Relaxed structures: NiTiO3

The amount of Cu in NiTiO3 was varied, by putting it in place of one Ni atom in cells of 40 and 20 atoms. In each cell the atoms and the lattice relaxed.

Cu substituting for Ni in NiTiO3 (R-3), 12.5% Cu, spin-polarized, not the ground state, relaxed in r2SCAN (doubtful):
{"group": "R3", "cell": {"a": 10.052, "c": 13.735}, "sites": [["Cu", "3a", 0, 0, 0.148], ["Ni", "3a", 0, 0, 0.8494], ["Ni", "9b", 0.0001, 0.5, 0.8494], ["Ni", "9b", 0.1667, 0.8333, 0.484], ["O", "9b", 0.0069, 0.85, 0.7472], ["O", "9b", 0.0073, 0.3499, 0.7474], ["O", "9b", 0.0094, 0.825, 0.0804], ["O", "9b", 0.0163, 0.6763, 0.5858], ["O", "9b", 0.0165, 0.1761, 0.5861], ["O", "9b", 0.1575, 0.0063, 0.2537], ["O", "9b", 0.1596, 0.4836, 0.5863], ["O", "9b", 0.1737, 0.6832, 0.0807], ["Ti", "3a", 0, 0, 0.3565], ["Ti", "3a", 0, 0, 0.6434], ["Ti", "9b", 0.0006, 0.5, 0.3563], ["Ti", "9b", 0.1663, 0.8329, 0.9769]]}

Cu substituting for Ni in NiTiO3 (R-3), 25% Cu, spin-polarized, not the ground state, relaxed in r2SCAN:
20
Lattice="-5.0279 0 0 2.5139 4.3543 0 2.5139 1.4514 -9.1628" pbc="T T T"
Ti 2.514 4.354 -8.85
O 0.728 1.532 -8.071
O -1.551 2.957 -8.071
O 0.823 4.219 -8.071
Ni -2.514 1.451 -7.104
Cu 0 2.903 -6.603
O -0.976 1.374 -5.691
O 1.812 2.822 -5.691
O -0.836 4.513 -5.691
Ti 2.514 4.354 -4.888
Ti -2.514 1.451 -4.257
O 0.826 1.31 -3.474
O -1.792 2.984 -3.474
O 0.967 4.415 -3.474
Ni 0 2.903 -2.504
Ni 2.514 4.354 -2.065
O -0.828 1.595 -1.112
O 1.547 2.84 -1.112
O -0.719 4.274 -1.112
Ti -2.514 1.451 -0.314
